Relaxed structures: TiRuAl5

In TiRuAl5, one Ru atom in 4 was replaced by Co or Au. All runs used one cell of 28 atoms, in which the atoms and the lattice relaxed.

Co substituting for Ru in TiRuAl5 (P4/mmm), 1 in 4, relaxed in r2SCAN:
{"group": "I4/mmm", "cell": {"a": 8.188, "c": 13.193}, "sites": [["Al", "8f", 0.25, 0.25, 0.25], ["Al", "16n", 0, 0.2453, 0.1015], ["Al", "16n", 0, 0.2503, 0.3961], ["Co", "2a", 0, 0, 0], ["Ru", "2b", 0, 0, 0.5], ["Ru", "4c", 0, 0.5, 0], ["Ti", "4d", 0, 0.5, 0.25], ["Ti", "4e", 0, 0, 0.2493]]}

Co substituting for Ru in TiRuAl5 (P4/mmm), 1 in 4, relaxed in PBEsol:
{"group": "I4/mmm", "cell": {"a": 8.164, "c": 13.188}, "sites": [["Al", "8f", 0.25, 0.25, 0.25], ["Al", "16n", 0, 0.2453, 0.1018], ["Al", "16n", 0, 0.2504, 0.3958], ["Co", "2a", 0, 0, 0], ["Ru", "2b", 0, 0, 0.5], ["Ru", "4c", 0, 0.5, 0], ["Ti", "4d", 0, 0.5, 0.25], ["Ti", "4e", 0, 0, 0.2495]]}

Co substituting for Ru in TiRuAl5 (P4/mmm), 1 in 4, relaxed in r2SCAN+SOC:
{"group": "I4/mmm", "cell": {"a": 8.19, "c": 13.19}, "sites": [["Al", "8f", 0.25, 0.25, 0.25], ["Al", "16n", 0, 0.2453, 0.1015], ["Al", "16n", 0, 0.2503, 0.3961], ["Co", "2a", 0, 0, 0], ["Ru", "2b", 0, 0, 0.5], ["Ru", "4c", 0, 0.5, 0], ["Ti", "4d", 0, 0.5, 0.25], ["Ti", "4e", 0, 0, 0.2493]]}

Co substituting for Ru in TiRuAl5 (P4/mmm), 1 in 4, relaxed in HSE06:
{"group": "I4/mmm", "cell": {"a": 8.157, "c": 13.223}, "sites": [["Al", "8f", 0.25, 0.25, 0.25], ["Al", "16n", 0, 0.2454, 0.101], ["Al", "16n", 0, 0.2504, 0.3966], ["Co", "2a", 0, 0, 0], ["Ru", "2b", 0, 0, 0.5], ["Ru", "4c", 0, 0.5, 0], ["Ti", "4d", 0, 0.5, 0.25], ["Ti", "4e", 0, 0, 0.2488]]}

Au substituting for Ru in TiRuAl5 (P4/mmm), 1 in 4, relaxed in r2SCAN:
{"group": "I4/mmm", "cell": {"a": 8.28, "c": 13.249}, "sites": [["Al", "8f", 0.25, 0.25, 0.25], ["Al", "16n", 0, 0.2492, 0.3964], ["Al", "16n", 0, 0.2581, 0.1076], ["Au", "2a", 0, 0, 0], ["Ru", "2b", 0, 0, 0.5], ["Ru", "4c", 0, 0.5, 0], ["Ti", "4d", 0, 0.5, 0.25], ["Ti", "4e", 0, 0, 0.2488]]}

Au substituting for Ru in TiRuAl5 (P4/mmm), 1 in 4, relaxed in PBEsol:
{"group": "I4/mmm", "cell": {"a": 8.258, "c": 13.237}, "sites": [["Al", "8f", 0.25, 0.25, 0.25], ["Al", "16n", 0, 0.2493, 0.3962], ["Al", "16n", 0, 0.2578, 0.1079], ["Au", "2a", 0, 0, 0], ["Ru", "2b", 0, 0, 0.5], ["Ru", "4c", 0, 0.5, 0], ["Ti", "4d", 0, 0.5, 0.25], ["Ti", "4e", 0, 0, 0.2493]]}

Au substituting for Ru in TiRuAl5 (P4/mmm), 1 in 4, relaxed in r2SCAN+SOC:
{"group": "I4/mmm", "cell": {"a": 8.279, "c": 13.246}, "sites": [["Al", "8f", 0.25, 0.25, 0.25], ["Al", "16n", 0, 0.2492, 0.3965], ["Al", "16n", 0, 0.2578, 0.1075], ["Au", "2a", 0, 0, 0], ["Ru", "2b", 0, 0, 0.5], ["Ru", "4c", 0, 0.5, 0], ["Ti", "4d", 0, 0.5, 0.25], ["Ti", "4e", 0, 0, 0.2489]]}

Au substituting for Ru in TiRuAl5 (P4/mmm), 1 in 4, relaxed in HSE06:
{"group": "I4/mmm", "cell": {"a": 8.261, "c": 13.271}, "sites": [["Al", "8f", 0.25, 0.25, 0.25], ["Al", "16n", 0, 0.249, 0.3972], ["Al", "16n", 0, 0.2591, 0.1072], ["Au", "2a", 0, 0, 0], ["Ru", "2b", 0, 0, 0.5], ["Ru", "4c", 0, 0.5, 0], ["Ti", "4d", 0, 0.5, 0.25], ["Ti", "4e", 0, 0, 0.248]]}
